Cubic Tb5Eu3Pt2In2 from first principles

The starting structure is that of Tb4RhIn (F-43m), with the Tb on one of its sites replaced by Eu, and Rh replaced by Pt.

VASP relaxed the atoms and the lattice in PBE+U, with PBE PAW potentials (In_d, Eu, Tb_3, Pt), a 520 eV cutoff, Gaussian smearing of 0.1 eV, U = 6 eV on Eu f and 3×3×3 k-points along the computed cell's own vectors. The spins are collinear and spin–orbit coupling is left out, so no moment has an orbital part. An atom's moment is the part within a sphere round it, so the atoms' moments needn't add up to the cell's. In a test, a search of spin orders like the one below ended with antiparallel spins for three in four known antiferromagnets, and with parallel ones for seven in eight ferromagnets.

Computing times, on virtual CPUs of a shared Intel Xeon server
Method | k-points | Work | Runs | Total CPU time
PBE+U (VASP) | 3×3×3 | 1 cell of 24 atoms, relaxed | 5 | 37 h
A total includes any relaxation, mostly from another method's geometry, and further runs for band edges, spin states, other properties or references, whose cells and meshes can differ.

The 4f electrons of Tb are frozen in the core, as in Tb³⁺, so no computed moment includes theirs. By Hund's rules the free ion has 9 μB, from spin and orbit together, and a crystal's field can lower that. The PBE+U formation energy is against the pure elements, each relaxed by the same method, and has no fitted corrections. In a test on known compounds, such values lay typically 0.05 eV per atom from measured enthalpies, and over 0.18 in one case of ten. It doesn't show whether the crystal is stable against other compounds.

The crystal is cubic, F-43m (No. 216), with a = 14.100 Å. These and the sites are of the conventional cell, and the computed one has 24 atoms.

Element | Site | Position | Spin moment in PBE+U, without the 4f electrons of Tb (μB)
In | 16e | 0.1712, 0.1712, 0.3288 | 0.01
Eu | 24f | 0, 0, 0.3094 | 6.81
Tb | 24g | 0.0636, 1/4, 3/4 | 0.06
Tb | 16e | 0.0991, 0.0991, 0.0991 | 0.09
Pt | 16e | 0.1071, 0.1071, 0.8929 | 0.00

Property | Method and value
Net spin moment of the 24-atom cell, without the 4f electrons of Tb | PBE+U gives 45.63 μB
Formation energy | PBE+U gives −0.616 eV/atom
Volume | PBE+U gives 29.20 Å³ per atom

In PBE+U the state given has parallel spins, and no gap or one of under 0.1 eV. Its spins started with sizes of 7 μB on Eu. The crystal was first relaxed from a start with parallel spins, and two other patterns of signs were then tried at that geometry. The first state is the one given. The nearest other had antiparallel spins that don't cancel, with a net moment of 31.02 μB for this cell, and lay 14 meV per atom of Eu above it. An order that wasn't tried may lie lower. The relaxation kept the symmetry of the atoms and their starting spins. Any distortions of under 0.02 Å were then averaged out.